Relaxed structures: BaSrZn2Sn2

Films of BaSrZn2Sn2 with (11-20) faces were cut to different thicknesses. Each has the bulk's composition, and bare surfaces. The in-plane lattice was held at the bulk's, and all atoms relaxed.

The (11-20) surface of BaSrZn2Sn2 (P-3m1), 4.6 Å film, relaxed in r2SCAN:
12
Lattice="9.5674 0 0 0 8.0582 0 0 0 15.3092" pbc="T T F"
Sn 2.459 1.4 6.44
Sn 7.108 6.658 6.44
Ba 0 4.029 6.46
Sr 4.784 4.029 6.65
Zn 7.116 1.16 6.773
Zn 2.452 6.898 6.773
Zn 2.452 2.869 8.536
Zn 7.116 5.189 8.536
Sr 4.784 0 8.659
Ba 0 0 8.849
Sn 7.108 2.629 8.869
Sn 2.459 5.429 8.869

The (11-20) surface of BaSrZn2Sn2 (P-3m1), 4.6 Å film, relaxed in PBEsol:
12
Lattice="9.3226 0 0 0 7.9993 0 0 0 15.3092" pbc="T T F"
Sn 2.41 1.379 6.432
Sn 6.913 6.621 6.432
Ba 0 4 6.547
Sr 4.661 4 6.605
Zn 6.859 1.185 6.745
Zn 2.463 6.814 6.745
Zn 2.463 2.814 8.564
Zn 6.859 5.185 8.564
Sr 4.661 0 8.704
Ba 0 0 8.762
Sn 6.913 2.621 8.877
Sn 2.41 5.378 8.877

The (11-20) surface of BaSrZn2Sn2 (P-3m1), 6.9 Å film, relaxed in r2SCAN:
18
Lattice="9.5674 0 0 0 8.0582 0 0 0 17.6184" pbc="T T F"
Sn 2.524 1.542 6.295
Sn 7.043 6.516 6.295
Ba 0 4.029 6.368
Sr 4.784 4.029 6.625
Zn 7.003 1.006 6.744
Zn 2.565 7.052 6.744
Ba 0 0 8.809
Sr 4.784 0 8.809
Zn 2.445 2.477 8.809
Sn 7.181 2.819 8.809
Sn 2.386 5.239 8.809
Zn 7.122 5.581 8.809
Zn 7.003 1.006 10.875
Zn 2.565 7.052 10.875
Sr 4.784 4.029 10.994
Ba 0 4.029 11.25
Sn 2.524 1.542 11.324
Sn 7.043 6.516 11.324

The (11-20) surface of BaSrZn2Sn2 (P-3m1), 6.9 Å film, relaxed in PBEsol:
18
Lattice="9.3226 0 0 0 7.9993 0 0 0 17.6184" pbc="T T F"
Sn 2.474 1.496 6.302
Sn 6.848 6.504 6.302
Ba 0 4 6.392
Sr 4.661 4 6.62
Zn 6.773 1.073 6.71
Zn 2.549 6.927 6.71
Ba 0 0 8.809
Sr 4.661 0 8.809
Zn 2.391 2.455 8.809
Sn 7.012 2.811 8.809
Sn 2.311 5.188 8.809
Zn 6.932 5.545 8.809
Zn 6.773 1.073 10.908
Zn 2.549 6.927 10.908
Sr 4.661 4 10.999
Ba 0 4 11.226
Sn 2.474 1.496 11.316
Sn 6.848 6.504 11.316

The (11-20) surface of BaSrZn2Sn2 (P-3m1), 9.2 Å film, relaxed in r2SCAN:
24
Lattice="9.5674 0 0 0 8.0582 0 0 0 19.9276" pbc="T T F"
Sn 2.937 1.397 6.413
Ba 0 4.029 6.412
Sn 6.63 6.661 6.413
Sr 4.784 4.029 6.586
Zn 6.013 1.107 6.737
Zn 3.555 6.951 6.737
Ba 0 0 8.518
Sn 7.238 2.713 8.673
Sn 2.329 5.345 8.673
Zn 2.462 2.598 8.801
Zn 7.105 5.46 8.801
Sr 4.784 0 9.301
Sr 4.784 4.029 10.627
Zn 7.105 1.431 11.126
Zn 2.462 6.627 11.126
Sn 2.329 1.316 11.255
Sn 7.238 6.742 11.255
Ba 0 4.029 11.409
Zn 3.555 2.922 13.19
Zn 6.013 5.136 13.19
Sr 4.784 0 13.341
Ba 0 0 13.515
Sn 6.63 2.632 13.515
Sn 2.937 5.426 13.515

The (11-20) surface of BaSrZn2Sn2 (P-3m1), 9.2 Å film, relaxed in PBEsol:
24
Lattice="9.3226 0 0 0 7.9993 0 0 0 19.9276" pbc="T T F"
Sn 2.849 1.383 6.442
Ba 0 4 6.438
Sn 6.474 6.617 6.442
Sr 4.661 4 6.614
Zn 5.78 1.106 6.745
Zn 3.543 6.893 6.745
Ba 0 0 8.515
Sn 7.082 2.675 8.671
Sn 2.241 5.324 8.671
Zn 2.353 2.585 8.822
Zn 6.97 5.414 8.822
Sr 4.661 0 9.336
Sr 4.661 4 10.592
Zn 6.97 1.415 11.106
Zn 2.353 6.585 11.106
Sn 2.241 1.324 11.257
Sn 7.082 6.675 11.257
Ba 0 4 11.413
Zn 3.543 2.893 13.183
Zn 5.78 5.106 13.183
Sr 4.661 0 13.314
Ba 0 0 13.489
Sn 6.474 2.617 13.485
Sn 2.849 5.382 13.485
